Relaxed structures: W4Se5Te3

In W4Se5Te3, every W atom was replaced by Mo, Sn or Re. Each began in the structure of W4Se5Te3, and the atoms and the lattice relaxed within its symmetry.

Mo4Se5Te3 (P3m1), relaxed in PBE+D3(BJ) (VASP):
{"group": "P3m1", "cell": {"a": 3.358, "c": 26.191}, "sites": [["Mo", "1a", 0, 0, 0.1334], ["Mo", "1a", 0, 0, 0.6259], ["Mo", "1c", "2/3", "1/3", 0.372], ["Mo", "1c", "2/3", "1/3", 0.8654], ["Se", "1a", 0, 0, 0.3097], ["Se", "1a", 0, 0, 0.8031], ["Se", "1c", "2/3", "1/3", 0.1958], ["Se", "1c", "2/3", "1/3", 0.5629], ["Se", "1c", "2/3", "1/3", 0.6888], ["Te", "1a", 0, 0, 0.4441], ["Te", "1a", 0, 0, 0.9375], ["Te", "1c", "2/3", "1/3", 0.0614]]}

Sn4Se5Te3 (P3m1), held on the lattice of W4Se5Te3, relaxed in PBE+D3(BJ) (VASP):
{"group": "P3m1", "cell": {"a": 3.361, "c": 26.309}, "sites": [["Se", "1a", 0, 0, 0.2995], ["Se", "1a", 0, 0, 0.7828], ["Se", "1c", "2/3", "1/3", 0.2121], ["Se", "1c", "2/3", "1/3", 0.551], ["Se", "1c", "2/3", "1/3", 0.6984], ["Sn", "1a", 0, 0, 0.1413], ["Sn", "1a", 0, 0, 0.6265], ["Sn", "1c", "2/3", "1/3", 0.3702], ["Sn", "1c", "2/3", "1/3", 0.8551], ["Te", "1a", 0, 0, 0.467], ["Te", "1a", 0, 0, 0.9489], ["Te", "1c", "2/3", "1/3", 0.0472]]}
